Computed properties of KYTi2O6 (P4/mmm)

The starting structure is that of SrTiO3 (Pm-3m), with Sr replaced by equal parts of K and Y in one ordered arrangement.

PBEsol: plane-wave DFT (VASP), gave the structure
MACE-MPA-0: machine-learned potential, relaxed for itself
r2SCAN: meta-GGA DFT (VASP), at the PBEsol geometry

Computing times, on virtual CPUs of a shared server
Method | k-points | One run
PBEsol (VASP) | 8×8×4 | 5.3 min on 1 CPU
r2SCAN (VASP) | 8×8×4 | 4.1 min on 2 CPUs
MACE-MPA-0 | n/a | under 1 s on 1 CPU
One run is the wall time to compute the 10-atom cell from scratch, at fixed geometry with those k-points, plus any analysis of its bands, orbitals and charges, which differs between methods.

A machine-learned potential finds that this structure, once disturbed, distorts and gains at least 35 meV per atom. In PBEsol, the valence edge lies off the points of symmetry and was only roughly located, which at times puts the hole mass 10% or more off.

{"space_group": "P4/mmm (No. 123)", "abc_angstrom": [3.854, 3.854, 7.694], "angles": [90, 90, 90], "sites": [["O", "4i", 0, 0.5, 0.2189], ["O", "1c", 0.5, 0.5, 0], ["O", "1d", 0.5, 0.5, 0.5], ["K", "1b", 0, 0, 0.5], ["Ti", "2h", 0.5, 0.5, 0.2512], ["Y", "1a", 0, 0, 0]]}

Property | Method and value
Band gap (eV) | PBEsol gives 1.60, r2SCAN gives 2.07
Formation energy (eV/atom) | PBEsol gives −3.111
Volume per atom (Å³) | PBEsol gives 11.43, MACE-MPA-0 gives 11.84
Bulk modulus (GPa) | MACE-MPA-0 gives 182
Harmonic-mean hole mass (m_e) | PBEsol gives 1.37

In PBEsol the gap is indirect; the valence edge is mainly O p; the conduction edge is mainly Ti d.

At 0 K, MACE-MPA-0 finds it unstable, with imaginary vibration at the zone centre (down to 130i cm⁻¹).